Tetragonal CaAuPdGe2 from first principles

This crystal was built from CaAuCuGe2 (I-4m2) by replacing Cu by Pd.

Method
r2SCAN: meta-GGA DFT, gave the structure
HSE06: hybrid DFT, relaxed for itself
PBEsol: plane-wave DFT, relaxed for itself
HISS+SOC: hybrid DFT, relaxed for itself

Computing times, on virtual CPUs of a shared Intel Xeon server
Method | k-points | One run
r2SCAN | 9×9×9 | 3.4 min on 1 CPU
PBEsol | 9×9×9 | 2 min on 1 CPU
r2SCAN+rVV10 | 9×9×9 | 1.9 min on 1 CPU
HSE06 | 7×7×7 | 2.5 min on 4 CPUs
HISS+SOC | 7×7×7 | 5.2 min on 16 CPUs
PBEsol+DMFT (w2dynamics) | 10×10×10 | not given
One run is the wall time to compute the 5-atom cell from scratch, at fixed geometry with those k-points, plus any analysis of its bands, orbitals and charges, which differs between methods. DMFT's k-points and times are for primitive cells, which can have fewer atoms, and one run covers its bands and all the iterations of its loop.

HSE06 tends to make a metal's bands too wide and its moments too large, so a GGA is often nearer to measurement. HISS+SOC tends to make a metal's bands too wide and its moments too large, so a GGA is often nearer to measurement. HISS is a doubly range-separated hybrid on PBE, with exact exchange only at middle range. The density of states is a broadened average over interpolated bands, and can be 20% or more from the value at the Fermi level itself.

Structure
The crystal is tetragonal, I-4m2 (No. 119), with a = 4.381 Å, c = 10.189 Å. Its sites are Ca 2a (0, 0, 0); Pd 2c (0, 1/2, 1/4); Ge 4e (0, 0, 0.3791); Au 2d (1/2, 0, 1/4).

Properties
Property | Method and value
Formation energy (eV/atom) | r2SCAN gives −0.590, HSE06 gives −0.609, PBEsol gives −0.605
Volume per atom (Å³) | r2SCAN gives 19.55, HSE06 gives 19.68, PBEsol gives 19.21, HISS+SOC gives 19.45
Bulk modulus (GPa) | PBEsol gives 93
Density of states at E_F (states/eV per atom) | r2SCAN gives 0.42, HSE06 gives 0.35, PBEsol gives 0.44, HISS+SOC gives 0.33
Shear modulus (GPa) | PBEsol gives 26
Debye temperature from elasticity (K) | PBEsol gives 219
Highest phonon at Γ (cm⁻¹) | r2SCAN gives 237, HSE06 gives 235, PBEsol gives 244

It has no band gap in r2SCAN. It has none in HSE06 or HISS+SOC either. Dynamical mean-field theory (PBEsol+DMFT in w2dynamics; U = 5.1 eV and J = 0.7 eV on Pd d) describes the paramagnet at 600 K. Such results depend on U and J. The paramagnet is a Fermi liquid. It has a mass enhancement of 1.0 and no large unscreened d moment.

Stability
At 0 K, r2SCAN finds no imaginary vibration at the zone centre.